Relaxed structures: Ti3WIrCu5

In Ti3WIrCu5 at 8 GPa, every W atom was replaced by Nb, Mo or Ta. Each began in the structure of Ti3WIrCu5, and the atoms and the lattice relaxed at 8 GPa within its symmetry.

Ti3WIrCu5 (Amm2), at 8 GPa, relaxed in vdW-DF-C09 (SIESTA):
{"group": "Amm2", "cell": {"a": 4.315, "b": 4.291, "c": 13.997}, "sites": [["Cu", "2a", 0, 0, 0.0032], ["Cu", "2a", 0, 0, 0.2052], ["Cu", "2a", 0, 0, 0.7926], ["Cu", "2b", 0.5, 0, 0.2908], ["Cu", "2b", 0.5, 0, 0.7061], ["Ir", "2b", 0.5, 0, 0.5038], ["Ti", "2a", 0, 0, 0.6041], ["Ti", "2b", 0.5, 0, 0.1059], ["Ti", "2b", 0.5, 0, 0.8932], ["W", "2a", 0, 0, 0.3952]]}

Ti3NbIrCu5 (Amm2), at 8 GPa, relaxed in r2SCAN (VASP):
{"group": "Amm2", "cell": {"a": 4.376, "b": 4.367, "c": 14.028}, "sites": [["Cu", "2a", 0, 0, 0.0064], ["Cu", "2a", 0, 0, 0.2034], ["Cu", "2a", 0, 0, 0.7916], ["Cu", "2b", 0.5, 0, 0.2892], ["Cu", "2b", 0.5, 0, 0.707], ["Ir", "2b", 0.5, 0, 0.503], ["Nb", "2a", 0, 0, 0.3938], ["Ti", "2a", 0, 0, 0.6059], ["Ti", "2b", 0.5, 0, 0.1055], ["Ti", "2b", 0.5, 0, 0.8942]]}

Ti3NbIrCu5 (Amm2), at 8 GPa, relaxed in PBEsol (GPAW):
{"group": "Amm2", "cell": {"a": 4.361, "b": 4.351, "c": 13.91}, "sites": [["Cu", "2a", 0, 0, 0.006], ["Cu", "2a", 0, 0, 0.2032], ["Cu", "2a", 0, 0, 0.7922], ["Cu", "2b", 0.5, 0, 0.2898], ["Cu", "2b", 0.5, 0, 0.7066], ["Ir", "2b", 0.5, 0, 0.5025], ["Nb", "2a", 0, 0, 0.3943], ["Ti", "2a", 0, 0, 0.6057], ["Ti", "2b", 0.5, 0, 0.1052], ["Ti", "2b", 0.5, 0, 0.8946]]}

Ti3NbIrCu5 (Amm2), at 8 GPa, relaxed in vdW-DF-C09 (SIESTA):
{"group": "Amm2", "cell": {"a": 4.347, "b": 4.336, "c": 13.96}, "sites": [["Cu", "2a", 0, 0, 0.0066], ["Cu", "2a", 0, 0, 0.2027], ["Cu", "2a", 0, 0, 0.7917], ["Cu", "2b", 0.5, 0, 0.2891], ["Cu", "2b", 0.5, 0, 0.7069], ["Ir", "2b", 0.5, 0, 0.5033], ["Nb", "2a", 0, 0, 0.3938], ["Ti", "2a", 0, 0, 0.6059], ["Ti", "2b", 0.5, 0, 0.1056], ["Ti", "2b", 0.5, 0, 0.8943]]}

Ti3MoIrCu5 (Amm2), at 8 GPa, relaxed in r2SCAN (VASP):
{"group": "Amm2", "cell": {"a": 4.331, "b": 4.301, "c": 14.138}, "sites": [["Cu", "2a", 0, 0, 0.0032], ["Cu", "2a", 0, 0, 0.2056], ["Cu", "2a", 0, 0, 0.7919], ["Cu", "2b", 0.5, 0, 0.2901], ["Cu", "2b", 0.5, 0, 0.7066], ["Ir", "2b", 0.5, 0, 0.505], ["Mo", "2a", 0, 0, 0.395], ["Ti", "2a", 0, 0, 0.6038], ["Ti", "2b", 0.5, 0, 0.1056], ["Ti", "2b", 0.5, 0, 0.8931]]}

Ti3MoIrCu5 (Amm2), at 8 GPa, relaxed in PBEsol (GPAW):
{"group": "Amm2", "cell": {"a": 4.331, "b": 4.299, "c": 13.939}, "sites": [["Cu", "2a", 0, 0, 0.0033], ["Cu", "2a", 0, 0, 0.2051], ["Cu", "2a", 0, 0, 0.7929], ["Cu", "2b", 0.5, 0, 0.291], ["Cu", "2b", 0.5, 0, 0.7061], ["Ir", "2b", 0.5, 0, 0.5035], ["Mo", "2a", 0, 0, 0.3958], ["Ti", "2a", 0, 0, 0.6035], ["Ti", "2b", 0.5, 0, 0.1051], ["Ti", "2b", 0.5, 0, 0.8935]]}

Ti3MoIrCu5 (Amm2), at 8 GPa, relaxed in vdW-DF-C09 (SIESTA):
{"group": "Amm2", "cell": {"a": 4.298, "b": 4.269, "c": 14.084}, "sites": [["Cu", "2a", 0, 0, 0.0033], ["Cu", "2a", 0, 0, 0.2045], ["Cu", "2a", 0, 0, 0.792], ["Cu", "2b", 0.5, 0, 0.2902], ["Cu", "2b", 0.5, 0, 0.7066], ["Ir", "2b", 0.5, 0, 0.5054], ["Mo", "2a", 0, 0, 0.3946], ["Ti", "2a", 0, 0, 0.6042], ["Ti", "2b", 0.5, 0, 0.1058], ["Ti", "2b", 0.5, 0, 0.8933]]}

Ti3TaIrCu5 (Amm2), at 8 GPa, relaxed in r2SCAN (VASP):
{"group": "Amm2", "cell": {"a": 4.379, "b": 4.374, "c": 13.989}, "sites": [["Cu", "2a", 0, 0, 0.0049], ["Cu", "2a", 0, 0, 0.2042], ["Cu", "2a", 0, 0, 0.7924], ["Cu", "2b", 0.5, 0, 0.29], ["Cu", "2b", 0.5, 0, 0.7067], ["Ir", "2b", 0.5, 0, 0.5019], ["Ta", "2a", 0, 0, 0.3943], ["Ti", "2a", 0, 0, 0.6059], ["Ti", "2b", 0.5, 0, 0.1059], ["Ti", "2b", 0.5, 0, 0.8938]]}

Ti3TaIrCu5 (Amm2), at 8 GPa, relaxed in PBEsol (GPAW):
{"group": "Amm2", "cell": {"a": 4.365, "b": 4.358, "c": 13.889}, "sites": [["Cu", "2a", 0, 0, 0.005], ["Cu", "2a", 0, 0, 0.2037], ["Cu", "2a", 0, 0, 0.7927], ["Cu", "2b", 0.5, 0, 0.2903], ["Cu", "2b", 0.5, 0, 0.7063], ["Ir", "2b", 0.5, 0, 0.5019], ["Ta", "2a", 0, 0, 0.3946], ["Ti", "2a", 0, 0, 0.6057], ["Ti", "2b", 0.5, 0, 0.1056], ["Ti", "2b", 0.5, 0, 0.8943]]}

Ti3TaIrCu5 (Amm2), at 8 GPa, relaxed in vdW-DF-C09 (SIESTA):
{"group": "Amm2", "cell": {"a": 4.351, "b": 4.344, "c": 13.918}, "sites": [["Cu", "2a", 0, 0, 0.0055], ["Cu", "2a", 0, 0, 0.2033], ["Cu", "2a", 0, 0, 0.7923], ["Cu", "2b", 0.5, 0, 0.2899], ["Cu", "2b", 0.5, 0, 0.7067], ["Ir", "2b", 0.5, 0, 0.5022], ["Ta", "2a", 0, 0, 0.3942], ["Ti", "2a", 0, 0, 0.6059], ["Ti", "2b", 0.5, 0, 0.106], ["Ti", "2b", 0.5, 0, 0.894]]}
